Crystal record: In6PSb5 (P3m1)

In6PSb5 was modelled from Ga6PSb5 (P3m1; itself made from GaSb by substitution) by replacing Ga by In.

Our DFT code relaxed the cell in r2SCAN, with our DFT code's soft PAW datasets, plane waves to 500 eV, Gaussian smearing of 0.02 eV. A copy was also relaxed with PBEsol (our DFT code).

Computing times, on virtual CPUs of a shared AMD EPYC server
Method | k-points | One run
r2SCAN (our DFT code) | 6×6×1 | 52 s on 1 CPU
PBEsol (our DFT code) | 6×6×1 | 30 s on 1 CPU
r2SCAN+SOC (our DFT code) | 6×6×1 | 42 s on 4 CPUs
TASK (VASP) | 6×6×1 | not given
HSE06 (VASP) | 4×4×1 | not given
sX-LDA (VASP) | 4×4×1 | not given
One run is the wall time to compute the 12-atom cell from scratch, at fixed geometry with those k-points, plus any analysis of its bands, orbitals and charges, which differs between methods.

The formation energy's elemental references include orthorhombic P. For the thermal conductivity, force constants were fitted to randomly displaced supercells, with k-meshes of their own, for the phonons' Boltzmann equation with three-phonon, four-phonon and isotope scattering. The crystal is perfect, ordered and at its 0 K volume, and conduction and scattering by electrons are left out. With r2SCAN or PBEsol, half of about 90 measured crystals came within a fifth and nine in ten within a factor of 2, not counting the softest and most anharmonic, for which no value is given. Where a gap was too narrow for Born charges, long-range dipole forces are left out, which in tests changed a value by up to about 10%. A random alloy can conduct several times less than an ordered one, and tens of times less if its masses differ widely. A learned potential lacks long-range dipole forces, and is typically 10 to 25% from DFT.

Formation energy (eV/atom): r2SCAN gives −0.220, PBEsol gives −0.053
Volume per atom (Å³): r2SCAN gives 33.60, PBEsol gives 33.01
Mean lattice thermal conductivity at 300 K (W/(m K)): r2SCAN gives 8.9, PBEsol gives 6.9
Bulk modulus (GPa): PBEsol gives 45

It has no band gap in r2SCAN.

At 0 K, r2SCAN finds no imaginary vibration at the zone centre.

The crystal is trigonal (P3m1). Its primitive cell in fractional coordinates:
a, b, c = 4.55, 4.55, 22.486 Å; α, β, γ = 90°, 90°, 120°
P 0.3333 0.6667 0.1256
In 0.6667 0.3333 0.1559
In 0.3333 0.6667 0.0112
In 0.6667 0.3333 0.4982
In 0.3333 0.6667 0.3273
In 0.6667 0.3333 0.84
In 0.3333 0.6667 0.6692
Sb 0.6667 0.3333 0.283
Sb 0.6667 0.3333 0.6245
Sb 0.3333 0.6667 0.4537
Sb 0.6667 0.3333 0.9659
Sb 0.3333 0.6667 0.7953